Relaxed structures: CuInSi2O6

In CuInSi2O6, one Cu atom in 4 was replaced by Ag or Cd. All runs used one cell of 40 atoms, in which the atoms and the lattice relaxed.

Ag substituting for Cu in CuInSi2O6 (R3), 1 in 4, relaxed in r2SCAN (VASP):
{"group": "R3", "cell": {"a": 9.626, "c": 14.823}, "sites": [["Ag", "3a", 0, 0, 0.3637], ["Cu", "9b", 0.0017, 0.4981, 0.3945], ["In", "3a", 0, 0, 0.6403], ["In", "9b", 0.0059, 0.5013, 0.6408], ["O", "9b", 0.0005, 0.686, 0.5661], ["O", "9b", 0.0022, 0.1887, 0.5637], ["O", "9b", 0.0162, 0.1642, 0.2266], ["O", "9b", 0.0318, 0.8616, 0.0937], ["O", "9b", 0.0349, 0.3646, 0.0951], ["O", "9b", 0.1316, 0.6709, 0.0985], ["O", "9b", 0.162, 0.1341, 0.7623], ["O", "9b", 0.1687, 0.0235, 0.8963], ["Si", "3a", 0, 0, 0.1559], ["Si", "3a", 0, 0, 0.8351], ["Si", "9b", 0.0001, 0.5015, 0.1608], ["Si", "9b", 0.1661, 0.8322, 0.1699]]}

Ag substituting for Cu in CuInSi2O6 (R3), 1 in 4, relaxed in PBEsol (VASP):
{"group": "R3", "cell": {"a": 9.642, "c": 14.812}, "sites": [["Ag", "3a", 0, 0, 0.3642], ["Cu", "9b", 0.0017, 0.4981, 0.3967], ["In", "3a", 0, 0, 0.64], ["In", "9b", 0.0054, 0.5012, 0.6404], ["O", "9b", 0.0009, 0.6867, 0.5661], ["O", "9b", 0.0023, 0.1888, 0.5637], ["O", "9b", 0.0167, 0.164, 0.2269], ["O", "9b", 0.0308, 0.8604, 0.0933], ["O", "9b", 0.034, 0.3634, 0.0946], ["O", "9b", 0.1325, 0.6707, 0.0977], ["O", "9b", 0.162, 0.1349, 0.7619], ["O", "9b", 0.1689, 0.0238, 0.8966], ["Si", "3a", 0, 0, 0.1561], ["Si", "3a", 0, 0, 0.835], ["Si", "9b", 0.0002, 0.5014, 0.1609], ["Si", "9b", 0.166, 0.832, 0.1695]]}

Cd substituting for Cu in CuInSi2O6 (R3), 1 in 4, relaxed in r2SCAN (VASP):
{"group": "R3", "cell": {"a": 9.627, "c": 15.057}, "sites": [["Cd", "3a", 0, 0, 0.3627], ["Cu", "9b", 0.1658, 0.3375, 0.7232], ["In", "3a", 0, 0, 0.6389], ["In", "9b", 0.0222, 0.5126, 0.6393], ["O", "9b", 0.0007, 0.6883, 0.5627], ["O", "9b", 0.0034, 0.1895, 0.5635], ["O", "9b", 0.0162, 0.1637, 0.2329], ["O", "9b", 0.0319, 0.8627, 0.1005], ["O", "9b", 0.0321, 0.3625, 0.0984], ["O", "9b", 0.138, 0.6721, 0.0981], ["O", "9b", 0.1631, 0.1374, 0.76], ["O", "9b", 0.1676, 0.0285, 0.8927], ["Si", "3a", 0, 0, 0.162], ["Si", "3a", 0, 0, 0.8298], ["Si", "9b", 0.0004, 0.5024, 0.1598], ["Si", "9b", 0.1654, 0.3341, 0.171]]}

Cd substituting for Cu in CuInSi2O6 (R3), 1 in 4, relaxed in PBEsol (VASP):
{"group": "R3", "cell": {"a": 9.646, "c": 15.038}, "sites": [["Cd", "3a", 0, 0, 0.3629], ["Cu", "9b", 0.1658, 0.3373, 0.7252], ["In", "3a", 0, 0, 0.6385], ["In", "9b", 0.022, 0.5127, 0.6389], ["O", "9b", 0.0008, 0.6888, 0.5629], ["O", "9b", 0.0036, 0.1898, 0.5635], ["O", "9b", 0.0164, 0.1636, 0.233], ["O", "9b", 0.031, 0.8617, 0.0999], ["O", "9b", 0.0313, 0.3616, 0.0978], ["O", "9b", 0.1384, 0.6723, 0.0974], ["O", "9b", 0.163, 0.1382, 0.7597], ["O", "9b", 0.1677, 0.029, 0.8932], ["Si", "3a", 0, 0, 0.1622], ["Si", "3a", 0, 0, 0.8298], ["Si", "9b", 0.0005, 0.5026, 0.1599], ["Si", "9b", 0.1654, 0.3341, 0.1707]]}
